Computed properties of Hf2V2FeRuNi2 (Pmm2)

This crystal was built from HfTiRuCo (P4mm) by replacing Co by Ni, then replacing Ti by V, then making a 1 + 1 superlattice of Ru and Fe (100) planes.

How was it computed?
Structure relaxed by r2SCAN in the program VASP. Relaxed separately: PBEsol (VASP) and the machine-learned potential PET-OMat-S.

Computing times, on virtual CPUs of a shared Intel Xeon server
Method | k-points | One run
r2SCAN (VASP) | 12×6×6 | not given
r2SCAN (GPAW) | 12×6×6 | 11 min on 8 CPUs
PBEsol (VASP) | 12×6×6 | not given
MS-B86bl (VASP) | 12×6×6 | not given
PET-OMat-S | n/a | under 1 s on 1 CPU
One run is the wall time to compute the 8-atom cell from scratch, at fixed geometry with those k-points, plus any analysis of its bands, orbitals and charges, which differs between methods.

The properties listed below are for a state with no moment on Fe or Ni. The density of states is a broadened average over interpolated bands, and can be 20% or more from the value at the Fermi level itself.

Where are the atoms?
The crystal is orthorhombic (Pmm2). Its primitive cell in extended XYZ format, in Å:
8
Lattice="-2.9558 0 0 0 0 -5.893 0 -6.449 0" pbc="T T T"
V 0 -3.17 -5.856
V 0 -3.17 -2.983
Ni -1.478 -1.84 -4.42
Ni -1.478 -1.839 -1.473
Fe -1.478 -4.487 -4.42
Ru -1.478 -4.571 -1.473
Hf 0 -6.401 -5.872
Hf 0 -6.401 -2.968

What does the calculation predict?
Method | Formation energy (eV/atom) | Volume per atom (Å³) | Bulk modulus (GPa) | Density of states within 0.4 eV of E_F (states/eV per atom)
r2SCAN | −0.209 | 14.04 | n/a | 0.94
PBEsol | −0.269 | 13.79 | n/a | 1.06
PET-OMat-S | −0.252 | 14.31 | 174 | n/a

It has no band gap in r2SCAN.

What is known of its stability?
At 0 K, PET-OMat-S finds no imaginary vibration in a supercell of 16 atoms.